Trigonal In2GaTe2Se from first principles

The starting structure is that of InTe (Fm-3m), with 1/3 of the Te replaced by Se and 1/3 of the In replaced by Ga in one ordered arrangement.

Method
The DFT code relaxed the cell in r2SCAN, with the DFT code's soft PAW datasets, plane waves to 500 eV, Gaussian smearing of 0.1 eV. A copy was also relaxed with the hybrid HSE06.

Computing times, on virtual CPUs of a shared Intel Xeon server
Method | k-points | One run
r2SCAN | 10×10×4 | 61 s on 1 CPU
r2SCAN+SOC | 10×10×4 | 83 s on 2 CPUs
HSEsol | 8×8×3 | 63 s on 4 CPUs
HSE06 | 8×8×3 | 66 s on 4 CPUs
One run is the wall time to compute the 6-atom cell from scratch, at fixed geometry with those k-points, plus any analysis of its bands, orbitals and charges, which differs between methods.

The plasma energy is the unscreened one, from the bands' slopes on the Fermi surface, which was sampled on a fine grid of its own, and not on the k-mesh. It is not the plasmon's energy, which is shifted by transitions between bands. Among metals that have been measured, Drude fits to optical data mostly come within 10% of such values for simple and noble metals. They are up to about 40% lower for transition metals and their compounds, and lower still for strongly correlated ones. The mean over directions is a root mean square. The resistivity is only the part that phonons cause in a perfect, ordered crystal, by the Boltzmann equation with harmonic phonons and no thermal expansion. In tests, half of 74 compounds measured 1.1 to 2 times r2SCAN's value, or 1.2 to 2.1 times PBEsol's, in part from their defects. A quarter measured more, carbides often several times as much, and a few about a third less than was computed. The mean over directions is the inverse of the mean conductivity, and is near a polycrystal's value. HSE06 tends to make a metal's bands too wide and its moments too large, so a GGA is often nearer to measurement.

Properties
Formation energy (eV/atom): r2SCAN gives −0.378, HSE06 gives −0.334
Volume per atom (Å³): r2SCAN gives 26.85, HSE06 gives 26.73
Resistivity from phonons at 300 K (mean over directions), in μΩ cm: r2SCAN gives 38.7
Drude plasma energy (mean over directions), in eV: r2SCAN gives 5.86

It has no band gap in r2SCAN. It has none in HSEsol or HSE06 either. PBEsol in a DFT program disagrees on the resistivity from phonons at 300 K (mean over directions), giving 23.8 μΩ cm.

Stability
At 0 K, r2SCAN finds no imaginary vibration in a supercell of 192 atoms, though HSE06 finds it unstable, with imaginary vibration at the zone centre (down to 52i cm⁻¹).

Structure
The crystal is trigonal (P-3m1). Its primitive cell in extended XYZ format, in Å:
6
Lattice="0 -3.6674 2.1174 0 3.6674 2.1174 -10.3721 0 0" pbc="T T T"
Ga 0 0 0
Se -5.186 0 0
In -6.855 -1.222 2.117
In -3.517 1.222 2.117
Te -8.668 1.222 2.117
Te -1.704 -1.222 2.117